Relaxed structures: Ge6Si5C3

A uniaxial stress strained Ge6Si5C3 along [001]. Positive strain is tensile. Indices refer to the conventional cell of the ordered crystal (Cm). The atoms and the rest of the lattice relaxed, so that the only stress is the imposed one.

Ge6Si5C3 (Cm), -2% uniaxial strain along [001], relaxed in r2SCAN (VASP):
{"group": "Cm", "cell": {"a": 25.816, "b": 3.605, "c": 5.052, "beta": 100.88}, "sites": [["C", "2a", 0.003, 0.5, 0.7348], ["C", "2a", 0.1411, 0.5, 0.8693], ["C", "2a", 0.358, 0.5, 0.8808], ["Ge", "2a", 0.0694, 0, 0.3008], ["Ge", "2a", 0.0717, 0.5, 0.5999], ["Ge", "2a", 0.1434, 0, 0.0833], ["Ge", "2a", 0.2905, 0.5, 0.0353], ["Ge", "2a", 0.4352, 0, 0.4573], ["Ge", "2a", 0.4956, 0.5, 0.9396], ["Si", "2a", 0.204, 0.5, 0.7229], ["Si", "2a", 0.2126, 0, 0.4567], ["Si", "2a", 0.2929, 0, 0.328], ["Si", "2a", 0.3621, 0, 0.6905], ["Si", "2a", 0.4206, 0.5, 0.1508]]}

Ge6Si5C3 (Cm), -2% uniaxial strain along [001], relaxed in PBEsol (GPAW):
{"group": "Cm", "cell": {"a": 25.823, "b": 3.599, "c": 5.06, "beta": 100.82}, "sites": [["C", "2a", 0.0031, 0.5, 0.7353], ["C", "2a", 0.141, 0.5, 0.8693], ["C", "2a", 0.3576, 0.5, 0.8794], ["Ge", "2a", 0.0692, 0, 0.2988], ["Ge", "2a", 0.0718, 0.5, 0.6022], ["Ge", "2a", 0.1436, 0, 0.0809], ["Ge", "2a", 0.2902, 0.5, 0.033], ["Ge", "2a", 0.4353, 0, 0.4591], ["Ge", "2a", 0.495, 0.5, 0.9369], ["Si", "2a", 0.2038, 0.5, 0.7229], ["Si", "2a", 0.2129, 0, 0.455], ["Si", "2a", 0.2939, 0, 0.3308], ["Si", "2a", 0.3626, 0, 0.6965], ["Si", "2a", 0.4201, 0.5, 0.1498]]}

Ge6Si5C3 (Cm), -1% uniaxial strain along [001], relaxed in r2SCAN (VASP):
{"group": "Cm", "cell": {"a": 25.756, "b": 3.595, "c": 5.103, "beta": 101.03}, "sites": [["C", "2a", 0.003, 0.5, 0.7344], ["C", "2a", 0.1412, 0.5, 0.8693], ["C", "2a", 0.358, 0.5, 0.8813], ["Ge", "2a", 0.0694, 0, 0.3008], ["Ge", "2a", 0.0717, 0.5, 0.5998], ["Ge", "2a", 0.1434, 0, 0.0834], ["Ge", "2a", 0.2905, 0.5, 0.0357], ["Ge", "2a", 0.435, 0, 0.4572], ["Ge", "2a", 0.4956, 0.5, 0.9394], ["Si", "2a", 0.2041, 0.5, 0.7229], ["Si", "2a", 0.2124, 0, 0.4567], ["Si", "2a", 0.2929, 0, 0.3279], ["Si", "2a", 0.362, 0, 0.6905], ["Si", "2a", 0.4208, 0.5, 0.1508]]}

Ge6Si5C3 (Cm), -1% uniaxial strain along [001], relaxed in PBEsol (GPAW):
{"group": "Cm", "cell": {"a": 25.756, "b": 3.589, "c": 5.111, "beta": 100.98}, "sites": [["C", "2a", 0.0031, 0.5, 0.7347], ["C", "2a", 0.1411, 0.5, 0.8692], ["C", "2a", 0.3576, 0.5, 0.8801], ["Ge", "2a", 0.0692, 0, 0.2987], ["Ge", "2a", 0.0718, 0.5, 0.6019], ["Ge", "2a", 0.1436, 0, 0.0809], ["Ge", "2a", 0.2903, 0.5, 0.0337], ["Ge", "2a", 0.4351, 0, 0.459], ["Ge", "2a", 0.4951, 0.5, 0.9365], ["Si", "2a", 0.2039, 0.5, 0.7228], ["Si", "2a", 0.2128, 0, 0.455], ["Si", "2a", 0.2939, 0, 0.3309], ["Si", "2a", 0.3625, 0, 0.6966], ["Si", "2a", 0.4202, 0.5, 0.1499]]}

Ge6Si5C3 (Cm), +1% uniaxial strain along [001], relaxed in r2SCAN (VASP):
{"group": "Cm", "cell": {"a": 25.637, "b": 3.577, "c": 5.206, "beta": 101.32}, "sites": [["C", "2a", 0.003, 0.5, 0.7336], ["C", "2a", 0.1413, 0.5, 0.8691], ["C", "2a", 0.3579, 0.5, 0.8824], ["Ge", "2a", 0.0694, 0, 0.3007], ["Ge", "2a", 0.0718, 0.5, 0.5992], ["Ge", "2a", 0.1434, 0, 0.0829], ["Ge", "2a", 0.2905, 0.5, 0.037], ["Ge", "2a", 0.4348, 0, 0.4571], ["Ge", "2a", 0.4957, 0.5, 0.9386], ["Si", "2a", 0.2042, 0.5, 0.7227], ["Si", "2a", 0.2122, 0, 0.4567], ["Si", "2a", 0.2929, 0, 0.3281], ["Si", "2a", 0.3618, 0, 0.6909], ["Si", "2a", 0.421, 0.5, 0.1509]]}

Ge6Si5C3 (Cm), +1% uniaxial strain along [001], relaxed in PBEsol (GPAW):
{"group": "Cm", "cell": {"a": 25.631, "b": 3.566, "c": 5.214, "beta": 101.26}, "sites": [["C", "2a", 0.0031, 0.5, 0.7338], ["C", "2a", 0.1412, 0.5, 0.869], ["C", "2a", 0.3576, 0.5, 0.8815], ["Ge", "2a", 0.0692, 0, 0.2983], ["Ge", "2a", 0.0719, 0.5, 0.6015], ["Ge", "2a", 0.1436, 0, 0.0806], ["Ge", "2a", 0.2902, 0.5, 0.0346], ["Ge", "2a", 0.4348, 0, 0.459], ["Ge", "2a", 0.4952, 0.5, 0.9356], ["Si", "2a", 0.204, 0.5, 0.7228], ["Si", "2a", 0.2125, 0, 0.455], ["Si", "2a", 0.2939, 0, 0.3314], ["Si", "2a", 0.3623, 0, 0.697], ["Si", "2a", 0.4205, 0.5, 0.1499]]}

Ge6Si5C3 (Cm), +2% uniaxial strain along [001], relaxed in r2SCAN (VASP):
{"group": "Cm", "cell": {"a": 25.584, "b": 3.569, "c": 5.258, "beta": 101.46}, "sites": [["C", "2a", 0.003, 0.5, 0.7332], ["C", "2a", 0.1414, 0.5, 0.8691], ["C", "2a", 0.3579, 0.5, 0.8829], ["Ge", "2a", 0.0694, 0, 0.3006], ["Ge", "2a", 0.0718, 0.5, 0.599], ["Ge", "2a", 0.1435, 0, 0.0829], ["Ge", "2a", 0.2905, 0.5, 0.0375], ["Ge", "2a", 0.4346, 0, 0.457], ["Ge", "2a", 0.4958, 0.5, 0.9382], ["Si", "2a", 0.2043, 0.5, 0.7226], ["Si", "2a", 0.2121, 0, 0.4568], ["Si", "2a", 0.2929, 0, 0.3283], ["Si", "2a", 0.3618, 0, 0.691], ["Si", "2a", 0.4211, 0.5, 0.1508]]}

Ge6Si5C3 (Cm), +2% uniaxial strain along [001], relaxed in PBEsol (GPAW):
{"group": "Cm", "cell": {"a": 25.573, "b": 3.555, "c": 5.266, "beta": 101.39}, "sites": [["C", "2a", 0.0031, 0.5, 0.7333], ["C", "2a", 0.1413, 0.5, 0.8688], ["C", "2a", 0.3575, 0.5, 0.8822], ["Ge", "2a", 0.0692, 0, 0.298], ["Ge", "2a", 0.0719, 0.5, 0.6014], ["Ge", "2a", 0.1437, 0, 0.0804], ["Ge", "2a", 0.2902, 0.5, 0.035], ["Ge", "2a", 0.4347, 0, 0.459], ["Ge", "2a", 0.4952, 0.5, 0.9352], ["Si", "2a", 0.2041, 0.5, 0.7228], ["Si", "2a", 0.2124, 0, 0.4549], ["Si", "2a", 0.2939, 0, 0.3317], ["Si", "2a", 0.3622, 0, 0.6973], ["Si", "2a", 0.4206, 0.5, 0.1499]]}

Ge6Si5C3 (Cm), +2% uniaxial strain along [001], other dimensions held, relaxed in r2SCAN (VASP):
{"group": "Cm", "cell": {"a": 25.712, "b": 3.586, "c": 5.258, "beta": 101.39}, "sites": [["C", "2a", 0.003, 0.5, 0.7329], ["C", "2a", 0.1414, 0.5, 0.8688], ["C", "2a", 0.358, 0.5, 0.8833], ["Ge", "2a", 0.0694, 0, 0.3006], ["Ge", "2a", 0.0718, 0.5, 0.5988], ["Ge", "2a", 0.1434, 0, 0.0831], ["Ge", "2a", 0.2906, 0.5, 0.038], ["Ge", "2a", 0.4347, 0, 0.4568], ["Ge", "2a", 0.4958, 0.5, 0.9383], ["Si", "2a", 0.2042, 0.5, 0.7225], ["Si", "2a", 0.2121, 0, 0.457], ["Si", "2a", 0.2928, 0, 0.3283], ["Si", "2a", 0.3617, 0, 0.6907], ["Si", "2a", 0.4211, 0.5, 0.1508]]}

Ge6Si5C3 (Cm), +2% uniaxial strain along [001], other dimensions held, relaxed in PBEsol (GPAW):
{"group": "Cm", "cell": {"a": 25.711, "b": 3.578, "c": 5.266, "beta": 101.34}, "sites": [["C", "2a", 0.003, 0.5, 0.733], ["C", "2a", 0.1413, 0.5, 0.8686], ["C", "2a", 0.3576, 0.5, 0.8826], ["Ge", "2a", 0.0692, 0, 0.2983], ["Ge", "2a", 0.0719, 0.5, 0.6011], ["Ge", "2a", 0.1436, 0, 0.0805], ["Ge", "2a", 0.2904, 0.5, 0.0357], ["Ge", "2a", 0.4347, 0, 0.4587], ["Ge", "2a", 0.4953, 0.5, 0.9354], ["Si", "2a", 0.2041, 0.5, 0.7226], ["Si", "2a", 0.2124, 0, 0.4554], ["Si", "2a", 0.2937, 0, 0.3315], ["Si", "2a", 0.3622, 0, 0.6967], ["Si", "2a", 0.4206, 0.5, 0.1499]]}
